Relaxed structures from a DFT study of interstitial Cr in Ta3N5 (Cmcm)

They can include metastable forms and reference structures, such as a clean host or a free molecule. Learned potentials proposed many of the starting structures, and made any amorphous part.

A periodic cell (CrN50Ta30, charge +3, atomic moments summing to 2.6 μB), relaxed in r2SCAN:
81
Lattice="0 -10.2616 0 0 0 10.2984 -9.6807 -5.1308 0" pbc="T T T"
Ta -7.633 -11.702 0.474
Ta -3.823 -11.635 0.623
Ta -9.649 -6.536 0.634
Ta -5.767 -6.501 0.647
Ta -1.929 -6.499 0.624
N -5.761 -12.231 0.777
N -7.713 -7.14 0.772
N -3.849 -7.101 0.787
N -1.904 -1.987 0.777
N -9.632 -12.079 0.954
N -9.624 -14.917 1.191
N -3.858 -9.793 1.234
N -5.806 -4.638 1.243
N -7.923 -9.816 1.277
N -1.839 -4.657 1.256
N -7.763 -12.505 2.594
Cr -9.04 -10.855 2.607
Ta -0.064 -8.371 2.587
Ta -3.868 -8.284 2.59
Ta -7.722 -8.198 2.59
N -1.925 -7.677 2.593
N -5.79 -7.571 2.591
N -9.655 -7.501 2.591
Ta -5.793 -3.082 2.591
Ta -1.926 -3.102 2.589
N -3.861 -2.466 2.589
N -7.934 -9.819 3.916
N -1.776 -4.66 3.918
N -5.807 -4.64 3.944
N -9.592 -14.918 3.99
N -3.851 -9.792 3.95
N -9.629 -12.094 4.244
N -5.759 -12.23 4.405
N -7.716 -7.146 4.413
N -3.85 -7.098 4.392
N -1.906 -1.992 4.401
Ta -5.769 -6.503 4.534
Ta -3.825 -11.635 4.563
Ta -9.65 -6.536 4.552
Ta -1.927 -6.499 4.556
Ta -7.629 -11.708 4.718
Ta -9.664 -14.081 5.823
Ta -7.713 -8.868 5.805
Ta -3.834 -8.901 5.786
Ta -5.753 -3.801 5.795
Ta -1.905 -3.766 5.79
N -7.725 -13.4 5.922
N -9.65 -8.273 5.929
N -5.773 -8.301 5.918
N -1.877 -8.28 5.897
N -3.839 -3.181 5.923
N -3.819 -10.755 6.394
N -7.609 -10.718 6.431
N -5.788 -5.635 6.393
N -1.938 -5.621 6.38
N -0.011 -0.492 6.418
N -9.638 -12.951 7.742
N -5.778 -12.984 7.742
Ta -7.685 -12.278 7.746
Ta -3.838 -12.286 7.741
N -7.713 -7.891 7.742
N -3.823 -7.846 7.741
Ta -9.657 -7.179 7.741
Ta -5.745 -7.174 7.741
Ta -1.883 -7.142 7.741
N -1.907 -2.733 7.738
N -3.816 -10.755 9.087
N -7.626 -10.717 9.056
N -9.655 -5.623 9.061
N -5.79 -5.634 9.086
N -1.909 -5.622 9.096
Ta -9.668 -14.082 9.645
N -7.729 -13.399 9.569
N -9.654 -8.272 9.557
N -5.775 -8.303 9.569
N -1.879 -8.285 9.584
N -3.842 -3.182 9.56
Ta -7.718 -8.867 9.681
Ta -3.837 -8.902 9.694
Ta -5.757 -3.8 9.688
Ta -1.911 -3.764 9.688

A periodic cell (CrN50Ta30, charge +2, atomic moments summing to 3.4 μB), relaxed in r2SCAN:
81
Lattice="0 -10.2616 0 0 0 10.2984 -9.6807 -5.1308 0" pbc="T T T"
Ta -7.731 -11.645 0.622
Ta -3.881 -11.644 0.625
Ta -5.807 -6.507 0.629
Ta -1.927 -6.497 0.615
Ta -0.005 -1.368 0.615
N -9.674 -12.226 0.741
N -1.945 -1.968 0.738
N -5.809 -12.259 0.762
N -7.748 -7.124 0.751
N -3.873 -7.125 0.75
N -9.672 -14.91 1.222
N -7.81 -9.793 1.209
N -3.803 -9.792 1.206
N -5.803 -4.663 1.228
N -1.948 -4.648 1.223
N -7.744 -12.66 2.568
Ta -7.772 -8.264 2.568
Ta -3.869 -8.263 2.567
Ta -0.018 -8.244 2.567
N -5.814 -7.601 2.569
N -1.934 -7.563 2.569
Ta -5.821 -3.121 2.566
Ta -1.942 -3.115 2.567
N -3.881 -2.39 2.569
N -0.014 -2.432 2.571
N -9.673 -14.908 3.913
N -7.808 -9.794 3.928
N -3.807 -9.791 3.929
N -5.807 -4.663 3.903
N -1.951 -4.648 3.913
N -5.811 -12.263 4.371
N -9.677 -12.227 4.392
N -7.75 -7.125 4.384
N -3.875 -7.126 4.385
N -1.947 -1.968 4.397
Ta -7.732 -11.647 4.511
Ta -3.882 -11.644 4.506
Ta -5.809 -6.507 4.505
Ta -1.93 -6.496 4.519
Ta -0.007 -1.365 4.521
Ta -7.742 -8.874 5.738
Ta -3.873 -8.872 5.743
Ta -5.808 -3.77 5.745
Ta -0.015 -8.898 5.753
Ta -1.917 -3.768 5.756
N -7.746 -13.417 5.901
N -9.67 -8.304 5.911
N -5.806 -8.29 5.909
N -1.939 -8.309 5.911
N -3.862 -3.154 5.907
N -5.809 -5.616 6.349
N -7.473 -10.741 6.407
N -4.144 -10.741 6.408
N -1.928 -5.619 6.36
N -0.004 -0.486 6.362
N -5.804 -13.053 7.713
Ta -7.747 -12.374 7.715
Cr -5.797 -10.324 7.716
N -7.731 -7.815 7.717
N -3.877 -7.812 7.716
N -0.007 -7.818 7.715
Ta -9.654 -7.144 7.717
Ta -5.798 -7.097 7.717
Ta -1.937 -7.147 7.717
N -1.917 -2.701 7.715
Ta -3.849 -2.115 7.716
N -7.473 -10.741 9.025
N -4.147 -10.74 9.026
N -5.813 -5.613 9.082
N -1.93 -5.619 9.073
N -0.006 -0.486 9.073
N -7.748 -13.415 9.533
N -9.672 -8.306 9.524
N -5.809 -8.288 9.526
N -1.942 -8.31 9.524
N -3.865 -3.154 9.527
Ta -7.744 -8.873 9.697
Ta -3.878 -8.869 9.693
Ta -0.018 -8.897 9.68
Ta -5.81 -3.766 9.687
Ta -1.92 -3.768 9.678

A periodic cell (CrN50Ta30, charge +6), relaxed in HSE06:
81
Lattice="0 -10.2616 0 0 0 10.2984 -9.6807 -5.1308 0" pbc="T T T"
Ta -7.77 -11.821 0.548
Ta -3.835 -11.824 0.533
Ta -9.672 -6.491 0.615
Ta -1.941 -6.496 0.622
Ta -5.806 -6.409 0.609
N -5.806 -12.385 0.718
N -9.675 -12.25 0.761
N -7.78 -7.164 0.793
N -3.841 -7.164 0.784
N -1.94 -1.991 0.778
Cr -5.808 -9.17 1.118
N -9.661 -14.909 1.211
N -7.329 -9.867 1.236
N -4.295 -9.874 1.236
N -1.969 -4.651 1.209
N -5.809 -4.661 1.269
N -5.81 -7.947 2.324
Ta -9.638 -13.401 2.585
N -7.733 -12.653 2.571
N -1.856 -7.577 2.588
Ta -5.812 -3.107 2.591
Ta -1.99 -3.142 2.59
N -3.889 -2.398 2.579
N -0.085 -2.446 2.601
Ta -7.947 -8.205 2.692
Ta -3.675 -8.211 2.691
N -7.878 -9.766 3.922
N -3.722 -9.767 3.923
N -0.007 -9.758 3.949
N -5.809 -4.622 3.962
N -1.918 -4.632 3.95
N -7.704 -7.046 4.269
N -3.918 -7.049 4.266
N -5.814 -12.242 4.404
N -0.005 -7.097 4.399
N -1.938 -1.968 4.401
Ta -7.764 -11.637 4.524
Ta -3.858 -11.642 4.519
Ta -1.899 -6.455 4.563
Ta -5.81 -6.413 4.64
Ta -0.045 -1.323 4.559
Ta -7.733 -8.896 5.745
Ta -3.88 -8.897 5.743
Ta -0.018 -8.852 5.77
Ta -1.915 -3.721 5.775
Ta -5.811 -3.64 5.765
N -7.758 -13.364 5.919
N -9.638 -8.24 5.923
N -5.806 -8.236 5.898
N -1.974 -8.245 5.931
N -3.857 -3.099 5.912
N -7.686 -10.709 6.361
N -3.946 -10.708 6.36
N -5.806 -5.578 6.392
N -1.929 -5.584 6.374
N -0.02 -0.453 6.376
N -5.806 -12.951 7.738
Ta -7.751 -12.215 7.691
Ta -3.852 -12.217 7.682
N 0.001 -7.782 7.721
Ta -5.806 -7.071 7.671
Ta -1.879 -7.097 7.701
N -1.932 -2.654 7.717
Ta -0.046 -1.964 7.697
N -7.694 -7.852 7.788
N -3.921 -7.851 7.789
N -7.893 -10.737 9.126
N -3.711 -10.739 9.125
N -5.814 -5.671 9.11
N -9.646 -5.623 9.089
N -1.954 -5.623 9.087
N -7.742 -13.393 9.521
Ta -7.886 -8.851 9.516
Ta -3.738 -8.851 9.512
N -1.891 -8.299 9.535
N -0.048 -3.167 9.534
N -3.874 -3.133 9.516
Ta -5.814 -3.725 9.643
Ta -9.675 -14.048 9.673
Ta -1.946 -3.792 9.674
N -5.808 -8.451 9.793

A periodic cell (CrN50Ta30, charge +5, net moment 1 μB), relaxed in HSE06:
81
Lattice="0 -10.2616 0 0 0 10.2984 -9.6807 -5.1308 0" pbc="T T T"
Cr -5.819 -10.171 0.342
Ta -9.632 -6.507 0.634
Ta -1.982 -6.507 0.64
Ta -7.866 -11.854 0.663
Ta -3.745 -11.844 0.663
N -7.735 -7.255 0.711
N -3.887 -7.244 0.707
Ta -5.805 -6.527 0.658
N -5.805 -12.112 0.77
N -0.076 -7.096 0.775
N -1.857 -1.971 0.781
N -9.648 -14.92 1.206
N -7.304 -9.834 1.213
N -4.293 -9.838 1.196
N -1.976 -4.659 1.208
N -5.811 -4.628 1.192
N -7.766 -12.728 2.551
Ta -0.06 -8.295 2.612
Ta -7.732 -8.224 2.648
Ta -3.899 -8.233 2.637
N -9.648 -7.589 2.584
N -1.975 -7.605 2.577
N -5.81 -7.462 2.581
Ta -1.891 -3.159 2.612
Ta -5.814 -3.139 2.608
N -3.854 -2.461 2.55
N -7.763 -9.778 3.902
N -3.851 -9.78 3.901
N -0.005 -9.781 3.945
N -1.921 -4.652 3.943
N -5.801 -4.631 3.939
N -5.812 -12.227 4.359
N -7.741 -7.11 4.382
N -3.877 -7.113 4.38
N -0.002 -7.112 4.372
N -1.939 -1.983 4.374
Ta -7.751 -11.642 4.54
Ta -3.87 -11.642 4.54
Ta -5.805 -6.481 4.538
Ta -1.922 -6.499 4.544
Ta -0.017 -1.37 4.542
Ta -7.744 -8.871 5.737
Ta -3.865 -8.871 5.733
Ta -9.668 -14.001 5.765
Ta -5.805 -3.739 5.768
Ta -1.947 -3.741 5.765
N -7.729 -13.368 5.922
N -5.804 -8.269 5.915
N -1.925 -8.271 5.926
N -3.881 -3.11 5.921
N -0.002 -3.138 5.925
N -7.749 -10.716 6.367
N -3.867 -10.717 6.364
N -5.81 -5.597 6.377
N -1.92 -5.597 6.362
N -0.028 -0.463 6.363
N -5.804 -12.973 7.743
N -9.625 -12.895 7.737
Ta -7.693 -12.208 7.706
Ta -3.904 -12.209 7.708
N -7.746 -7.803 7.721
N -3.862 -7.799 7.721
Ta -5.799 -7.093 7.685
Ta -1.842 -7.1 7.685
N -1.983 -2.645 7.732
Ta -0.083 -1.972 7.678
N -9.632 -5.636 9.085
N -5.809 -5.636 9.091
N -1.974 -5.635 9.088
N -7.482 -10.704 9.202
N -4.118 -10.71 9.186
Ta -7.839 -8.765 9.468
Ta -3.784 -8.774 9.47
N -1.884 -8.328 9.506
N -0.051 -3.19 9.5
N -7.739 -13.368 9.594
N -5.806 -8.368 9.584
N -3.875 -3.105 9.591
Ta -9.676 -14.071 9.656
Ta -5.811 -3.797 9.651
Ta -1.948 -3.805 9.661

A periodic cell (CrN50Ta30, charge +4, net moment 2 μB), relaxed in HSE06:
81
Lattice="0 -10.2616 0 0 0 10.2984 -9.6807 -5.1308 0" pbc="T T T"
Ta -7.751 -11.64 0.605
Ta -3.866 -11.634 0.596
Ta -5.778 -6.517 0.613
Ta -1.957 -6.503 0.603
Ta -0.041 -1.387 0.619
N -5.822 -12.261 0.738
N -0.008 -7.136 0.74
N -3.873 -7.095 0.767
N -1.955 -1.956 0.768
N -7.75 -9.742 1.13
N -7.752 -6.824 1.077
N -3.866 -9.784 1.192
N -1.966 -4.651 1.191
N -9.399 -14.915 1.299
N -6.093 -4.65 1.289
Ta -5.819 -13.295 2.546
Ta -0.023 -8.161 2.548
N -7.758 -12.549 2.56
Ta -7.772 -8.349 2.556
Ta -3.893 -8.285 2.56
N -5.788 -7.655 2.572
N -1.932 -7.557 2.563
Ta -1.958 -3.154 2.56
N -3.904 -2.452 2.563
N -0.042 -2.542 2.569
Cr -7.753 -5.317 2.688
N -9.287 -14.933 3.836
N -6.233 -4.673 3.83
N -3.868 -9.786 3.939
N -1.949 -4.653 3.943
N -7.735 -9.75 3.996
N -7.756 -6.851 4.097
N -5.827 -12.3 4.393
N -0.004 -7.167 4.386
N -3.866 -7.086 4.358
N -1.964 -1.952 4.358
Ta -7.753 -11.656 4.525
Ta -3.879 -11.642 4.528
Ta -5.769 -6.551 4.545
Ta -1.948 -6.513 4.524
Ta -0.06 -1.419 4.545
Ta -9.679 -13.992 5.799
Ta -7.755 -8.963 5.832
Ta -3.881 -8.908 5.756
N -9.642 -8.219 5.84
N -5.856 -8.215 5.844
Ta -1.94 -3.777 5.761
Ta -5.823 -3.729 5.803
N -7.749 -13.364 5.914
N -1.946 -8.296 5.894
N -3.87 -3.168 5.896
N -5.703 -5.593 6.325
N -0.112 -0.464 6.327
N -7.769 -10.749 6.404
N -3.932 -10.748 6.364
N -1.899 -5.616 6.367
N -5.809 -13.03 7.704
Ta -7.743 -12.307 7.716
Ta -3.839 -12.276 7.718
N -0.005 -7.906 7.71
N -7.747 -7.787 7.712
N -3.902 -7.822 7.714
Ta -5.798 -7.083 7.723
Ta -1.964 -7.143 7.715
N -1.908 -2.688 7.715
Ta -0.001 -1.952 7.727
N -7.753 -10.746 9.026
N -3.914 -10.744 9.059
N -5.75 -5.593 9.103
N -1.901 -5.613 9.059
N -0.067 -0.463 9.107
N -7.748 -13.367 9.525
N -1.946 -8.294 9.533
N -3.873 -3.164 9.53
Ta -7.751 -8.953 9.575
N -9.642 -8.221 9.583
N -5.857 -8.22 9.58
Ta -3.889 -8.897 9.672
Ta -0.005 -8.863 9.655
Ta -1.934 -3.767 9.667
Ta -5.821 -3.733 9.657

A periodic cell (CrN50Ta30, charge +3, net moment 3 μB), relaxed in HSE06:
81
Lattice="0 -10.2616 0 0 0 10.2984 -9.6807 -5.1308 0" pbc="T T T"
Ta -7.728 -11.632 0.608
Ta -3.879 -11.63 0.613
Ta -5.805 -6.49 0.622
Ta -1.931 -6.479 0.612
Ta 0 -1.351 0.612
N -7.741 -7.122 0.747
N -3.875 -7.121 0.75
N -1.941 -1.958 0.746
N -9.676 -12.219 0.752
N -5.808 -12.245 0.764
N -9.67 -14.895 1.219
N -7.817 -9.781 1.177
N -3.802 -9.779 1.178
N -5.813 -4.644 1.22
N -1.954 -4.633 1.218
Ta -7.767 -8.28 2.547
Ta -3.871 -8.28 2.546
Ta -5.819 -3.101 2.546
N -7.744 -12.637 2.561
Ta -0.024 -8.239 2.557
N -9.677 -7.559 2.575
N -5.812 -7.597 2.554
N -1.948 -7.56 2.58
Ta -1.928 -3.11 2.559
N -3.877 -2.368 2.558
N -9.637 -14.909 3.919
N -7.832 -9.801 3.93
N -3.78 -9.8 3.931
N -5.791 -4.655 3.88
N -1.965 -4.646 3.916
N -5.809 -12.308 4.373
N -9.679 -12.228 4.392
N -7.711 -7.168 4.421
N -3.908 -7.167 4.427
Ta -5.804 -6.443 4.442
N -1.939 -1.971 4.394
Ta -7.733 -11.664 4.491
Ta -3.877 -11.66 4.491
Ta -1.93 -6.49 4.518
Ta 0 -1.361 4.523
Ta -7.786 -8.864 5.711
Ta -3.823 -8.861 5.713
Ta -0.001 -8.891 5.748
Ta -5.803 -3.754 5.764
Ta -1.925 -3.761 5.754
N -7.738 -13.398 5.904
N -1.922 -8.304 5.924
N -0.001 -3.173 5.928
N -3.865 -3.136 5.911
N -5.805 -8.564 6.173
N -5.817 -5.661 6.29
N -1.932 -5.614 6.345
N -0.011 -0.48 6.345
N -7.442 -10.746 6.395
N -4.173 -10.746 6.391
Cr -5.801 -10.17 7.49
N -5.8 -13.034 7.703
N -9.673 -12.933 7.721
Ta -7.75 -12.348 7.721
N -7.747 -7.769 7.729
N -3.856 -7.767 7.726
Ta -9.656 -7.116 7.727
Ta -5.793 -7.064 7.747
Ta -1.928 -7.117 7.727
N -1.927 -2.69 7.723
Ta -3.841 -2.09 7.723
N -7.432 -10.707 8.99
N -4.18 -10.706 8.982
N -5.798 -5.583 9.089
N -1.917 -5.598 9.084
N -0.001 -0.466 9.083
N -7.741 -13.374 9.534
N -9.675 -8.28 9.526
N -5.804 -8.269 9.504
N -1.931 -8.287 9.525
N -3.866 -3.11 9.533
Ta -0.016 -8.876 9.684
Ta -7.744 -8.842 9.669
Ta -3.87 -8.846 9.667
Ta -5.808 -3.739 9.692
Ta -1.916 -3.744 9.678

A periodic cell (CrN50Ta30, charge +2, net moment 4 μB), relaxed in HSE06:
81
Lattice="0 -10.2616 0 0 0 10.2984 -9.6807 -5.1308 0" pbc="T T T"
Ta -7.743 -11.628 0.598
Ta -3.854 -11.627 0.6
Ta -9.678 -6.527 0.59
Ta -5.809 -6.525 0.586
Ta -1.954 -6.496 0.605
N -5.805 -12.246 0.756
N -7.746 -7.11 0.765
N -3.882 -7.097 0.761
N -0.009 -7.115 0.761
N -1.932 -1.96 0.763
N -7.747 -9.78 1.197
N -3.87 -9.776 1.205
N -1.95 -4.644 1.204
N -9.422 -14.918 1.255
N -6.068 -4.655 1.254
Ta -5.801 -13.286 2.566
N -7.749 -12.614 2.567
Ta -7.756 -8.302 2.568
Ta -3.901 -8.253 2.566
Ta -0.03 -8.152 2.565
N -9.676 -7.582 2.567
N -5.823 -7.581 2.567
N -1.956 -7.562 2.566
Cr -7.755 -5.07 2.567
Ta -1.936 -3.12 2.566
N -3.865 -2.443 2.566
N -9.414 -14.918 3.883
N -7.74 -9.782 3.942
N -3.864 -9.777 3.932
N -6.072 -4.655 3.882
N -1.942 -4.645 3.932
N -5.805 -12.247 4.377
N -7.747 -7.111 4.371
N -3.883 -7.096 4.37
N -0.011 -7.117 4.371
N -1.933 -1.962 4.37
Ta -7.746 -11.63 4.54
Ta -3.856 -11.627 4.535
Ta -9.68 -6.527 4.547
Ta -5.811 -6.525 4.55
Ta -1.957 -6.496 4.534
Ta -9.667 -14.008 5.771
Ta -7.744 -8.883 5.773
Ta -3.863 -8.892 5.761
Ta -1.943 -3.762 5.761
Ta -5.822 -3.744 5.768
N -7.742 -13.384 5.918
N -9.678 -8.259 5.904
N -5.803 -8.26 5.906
N -1.923 -8.284 5.894
N -3.878 -3.157 5.897
N -5.742 -5.597 6.347
N -0.07 -0.467 6.346
N -7.75 -10.728 6.369
N -3.882 -10.742 6.363
N -1.927 -5.611 6.364
N -9.671 -12.998 7.718
N -5.809 -12.99 7.718
Ta -7.731 -12.265 7.718
Ta -3.854 -12.273 7.717
N -7.739 -7.79 7.718
N -3.858 -7.825 7.718
Ta -5.78 -7.123 7.716
Ta -1.93 -7.141 7.717
N -1.938 -2.694 7.717
Ta -0.002 -1.993 7.718
N -7.742 -10.728 9.063
N -3.876 -10.743 9.068
N -5.744 -5.597 9.085
N -1.921 -5.611 9.068
N -0.061 -0.467 9.085
N -7.743 -13.384 9.52
N -9.679 -8.259 9.53
N -5.805 -8.26 9.53
N -1.925 -8.285 9.543
N -3.878 -3.156 9.539
Ta -9.672 -14.006 9.658
Ta -7.745 -8.884 9.658
Ta -3.866 -8.892 9.67
Ta -1.945 -3.762 9.669
Ta -5.822 -3.743 9.661

A periodic cell (CrN50Ta30, charge +1, net moment 3 μB), relaxed in HSE06:
81
Lattice="0 -10.2616 0 0 0 10.2984 -9.6807 -5.1308 0" pbc="T T T"
Ta -7.776 -11.644 0.586
Ta -3.841 -11.649 0.581
Ta -5.809 -6.504 0.613
Ta -1.929 -6.481 0.621
Ta -0.011 -1.348 0.619
N -7.756 -7.08 0.774
N -3.872 -7.076 0.77
N -0.023 -7.123 0.75
N -1.916 -1.996 0.752
N -5.806 -11.931 0.875
N -7.855 -9.772 1.228
N -3.772 -9.777 1.224
N -0.017 -9.765 1.213
N -5.808 -4.593 1.156
N -1.93 -4.636 1.215
Cr -5.813 -9.894 1.526
N -5.815 -7.893 2.43
N -7.753 -12.706 2.57
Ta -7.803 -8.214 2.58
Ta -3.83 -8.222 2.57
Ta -0.011 -8.24 2.563
N -1.899 -7.496 2.581
Ta -5.82 -3.118 2.601
Ta -1.945 -3.113 2.57
N -3.874 -2.441 2.575
N -0.053 -2.373 2.59
N -7.754 -9.777 3.93
N -3.847 -9.779 3.928
N -0.008 -9.765 3.934
N -5.81 -4.66 3.917
N -1.924 -4.637 3.937
N -5.813 -12.259 4.389
N -7.731 -7.085 4.36
N -3.894 -7.088 4.357
N -0.002 -7.098 4.393
N -1.943 -1.967 4.398
Ta -7.765 -11.633 4.523
Ta -3.855 -11.635 4.521
Ta -1.932 -6.487 4.523
Ta -0.01 -1.353 4.521
Ta -5.809 -6.482 4.617
Ta -7.751 -8.894 5.748
Ta -3.861 -8.896 5.742
Ta -0.005 -8.881 5.759
Ta -5.809 -3.718 5.755
Ta -1.929 -3.746 5.762
N -7.743 -13.405 5.913
N -9.669 -8.268 5.91
N -5.803 -8.282 5.926
N -1.94 -8.269 5.914
N -3.869 -3.144 5.911
N -7.745 -10.735 6.358
N -3.881 -10.735 6.358
N -5.806 -5.613 6.369
N -1.937 -5.596 6.366
N -0.008 -0.466 6.368
N -5.803 -12.962 7.704
N -9.67 -12.936 7.726
Ta -7.735 -12.251 7.712
Ta -3.853 -12.254 7.706
N -7.74 -7.828 7.736
N -3.865 -7.828 7.738
Ta -5.796 -7.174 7.723
Ta -9.677 -7.118 7.714
Ta -1.912 -7.119 7.713
N -1.934 -2.672 7.722
N -7.758 -10.719 9.059
N -3.847 -10.721 9.056
N -9.66 -5.596 9.077
N -5.811 -5.623 9.061
N -1.94 -5.6 9.074
N -7.719 -13.389 9.546
N -1.925 -8.275 9.525
N -3.89 -3.13 9.541
N -0.009 -3.142 9.522
Ta -7.795 -8.867 9.64
Ta -3.829 -8.87 9.63
N -5.807 -8.284 9.569
Ta -5.811 -3.8 9.605
Ta -9.679 -14.005 9.674
Ta -1.942 -3.749 9.679

A periodic cell (CrN50Ta30, net moment 2 μB), relaxed in HSE06:
81
Lattice="0 -10.2616 0 0 0 10.2984 -9.6807 -5.1308 0" pbc="T T T"
Ta -7.777 -11.636 0.586
Ta -3.832 -11.645 0.58
Ta -5.809 -6.502 0.64
Ta -1.931 -6.484 0.616
Ta -0.003 -1.355 0.605
N -7.755 -7.075 0.784
N -3.865 -7.072 0.776
N -0.021 -7.124 0.758
N -1.916 -1.993 0.766
N -5.808 -11.936 0.863
N -7.882 -9.771 1.23
N -3.749 -9.779 1.223
N -0.015 -9.767 1.213
N -5.807 -4.593 1.168
N -1.937 -4.635 1.217
Cr -5.813 -9.871 1.448
N -5.811 -7.862 2.432
N -7.751 -12.703 2.569
Ta -7.809 -8.224 2.578
Ta -3.822 -8.231 2.567
Ta -0.006 -8.239 2.56
N -1.9 -7.507 2.586
Ta -5.82 -3.108 2.611
Ta -1.947 -3.107 2.573
N -3.88 -2.438 2.576
N -0.048 -2.386 2.598
N -9.679 -14.897 3.936
N -7.739 -9.779 3.93
N -3.866 -9.779 3.928
N -5.812 -4.661 3.92
N -1.935 -4.636 3.937
N -5.816 -12.259 4.393
N -7.73 -7.088 4.366
N -3.886 -7.092 4.359
N 0 -7.094 4.39
N -1.946 -1.962 4.397
Ta -7.765 -11.633 4.534
Ta -3.855 -11.633 4.528
Ta -1.931 -6.487 4.529
Ta -0.004 -1.358 4.521
Ta -5.806 -6.489 4.621
Ta -7.747 -8.886 5.744
Ta -3.866 -8.89 5.746
Ta -0.012 -8.884 5.762
Ta -5.813 -3.728 5.762
Ta -1.929 -3.749 5.763
N -7.744 -13.402 5.909
N -9.676 -8.271 5.895
N -5.802 -8.28 5.916
N -1.934 -8.268 5.898
N -3.877 -3.143 5.905
N -7.751 -10.733 6.36
N -3.866 -10.736 6.359
N -5.803 -5.618 6.372
N -1.94 -5.598 6.369
N -0.007 -0.469 6.368
N -5.809 -12.972 7.703
N -9.667 -12.939 7.721
Ta -7.744 -12.259 7.713
Ta -3.851 -12.267 7.705
N -7.749 -7.831 7.714
N -3.856 -7.835 7.723
Ta -9.675 -7.133 7.712
Ta -1.921 -7.121 7.725
N -1.942 -2.676 7.709
Ta -5.802 -7.182 7.755
N -7.739 -10.714 9.058
N -3.861 -10.722 9.054
N -9.666 -5.602 9.074
N -5.812 -5.625 9.067
N -1.931 -5.597 9.076
N -7.723 -13.386 9.544
N -1.913 -8.267 9.537
N -3.894 -3.13 9.532
N -0.022 -3.13 9.525
Ta -7.783 -8.856 9.614
Ta -3.843 -8.865 9.606
N -5.802 -8.285 9.595
Ta -5.811 -3.796 9.619
Ta -0.005 -8.877 9.678
Ta -1.935 -3.738 9.692

A periodic cell (CrN50Ta30, charge -1, net moment 1 μB), relaxed in HSE06:
81
Lattice="0 -10.2616 0 0 0 10.2984 -9.6807 -5.1308 0" pbc="T T T"
Ta -7.776 -11.631 0.596
Ta -3.83 -11.639 0.582
Ta -5.808 -6.477 0.593
Ta -1.933 -6.487 0.618
Ta -0.001 -1.354 0.604
N -5.805 -11.897 0.839
N -7.752 -7.082 0.761
N -3.868 -7.075 0.75
N -0.023 -7.124 0.76
N -1.909 -1.992 0.772
N -7.902 -9.773 1.232
N -3.726 -9.777 1.222
N -0.015 -9.766 1.217
N -1.937 -4.636 1.222
Cr -5.812 -9.764 1.26
N -5.812 -4.604 1.262
N -5.811 -7.902 2.434
N -7.75 -12.69 2.565
Ta -7.784 -8.236 2.574
Ta -3.839 -8.24 2.563
Ta -0.009 -8.233 2.561
N -1.899 -7.499 2.582
Ta -5.816 -3.096 2.575
Ta -1.938 -3.1 2.572
N -3.872 -2.421 2.571
N -0.043 -2.374 2.594
N -7.757 -9.781 3.937
N -3.846 -9.779 3.933
N 0 -9.767 3.934
N -5.809 -4.654 3.932
N -1.928 -4.638 3.934
N -9.678 -12.23 4.392
N -5.813 -12.243 4.408
N -7.729 -7.087 4.369
N -3.886 -7.088 4.361
N -1.945 -1.968 4.397
Ta -7.752 -11.634 4.543
Ta -3.866 -11.634 4.532
Ta -1.932 -6.488 4.527
Ta -0.002 -1.358 4.518
Ta -5.805 -6.471 4.613
Ta -7.74 -8.886 5.744
Ta -3.877 -8.888 5.741
Ta -0.013 -8.885 5.764
Ta -1.93 -3.751 5.765
Ta -5.813 -3.735 5.766
N -7.747 -13.41 5.911
N -9.676 -8.27 5.901
N -5.804 -8.297 5.926
N -1.939 -8.268 5.907
N -3.873 -3.148 5.903
N -7.743 -10.734 6.365
N -3.879 -10.735 6.361
N -5.806 -5.626 6.374
N -1.932 -5.599 6.368
N -0.019 -0.47 6.368
N -9.666 -12.953 7.719
N -5.808 -12.943 7.701
Ta -7.728 -12.265 7.723
Ta -3.867 -12.268 7.712
N -7.76 -7.819 7.719
N -3.853 -7.82 7.729
Ta -1.915 -7.127 7.731
N -1.948 -2.691 7.711
Ta -0.005 -2.004 7.719
Ta -5.804 -7.176 7.789
N -3.825 -10.735 9.047
N -5.81 -5.613 9.03
N -7.781 -10.732 9.056
N -9.671 -5.598 9.073
N -1.922 -5.596 9.075
N -1.9 -8.257 9.537
N -3.895 -3.137 9.548
N -0.04 -3.117 9.53
N -7.721 -13.398 9.556
Ta -7.784 -8.87 9.609
Ta -3.85 -8.875 9.602
N -5.808 -8.418 9.637
Ta -0.004 -8.874 9.682
Ta -5.812 -3.799 9.686
Ta -1.939 -3.743 9.696
